Pd2NCl (P42)

This crystal was built from Pd2NBr (P42; itself made from PdSe by substitution) by replacing Br by Cl.

VASP relaxed the cell in PBE, with PBE PAW potentials (N, Cl, Pd), a 520 eV cutoff, Gaussian smearing of 0.1 eV. A copy was also relaxed with the machine-learned potential PET-MAD-S 1.6.

Computing times, on virtual CPUs of a shared server
Method | k-points | One run
PBE (VASP) | 4×4×5 | 2.2 min on 4 CPUs
PET-MAD-S 1.6 | n/a | under 1 s on 1 CPU
One run is the wall time to compute the 16-atom cell from scratch, at fixed geometry with those k-points, plus any analysis of its bands, orbitals and charges, which differs between methods.

A machine-learned potential finds that this structure, once disturbed, distorts and gains at least 72 meV per atom. The density of states is a broadened average over interpolated bands, and can be 20% or more from the value at the Fermi level itself.

{"space_group": "P42 (No. 77)", "abc_angstrom": [7.235, 7.235, 6.068], "angles": [90, 90, 90], "sites": [["N", "4d", 0.0283, 0.256, 0.2095], ["Cl", "4d", 0.5433, 0.2496, 0.301], ["Pd", "4d", 0.1053, 0.3388, 0.4848], ["Pd", "2c", 0, 0.5, 0.088], ["Pd", "2a", 0, 0, 0.1716]]}

Method | Formation energy (eV/atom) | Volume per atom (Å³) | Density of states within 0.4 eV of E_F (states/eV per atom)
PBE | 0.334 | 19.85 | 0.55
PET-MAD-S 1.6 | 0.311 | 19.08 | n/a

It has no band gap in PBE, and the states at the Fermi level are mainly Pd d and N p.

At 0 K, PET-MAD-S 1.6 finds it unstable against strain. In PBE it is unstable against its elements.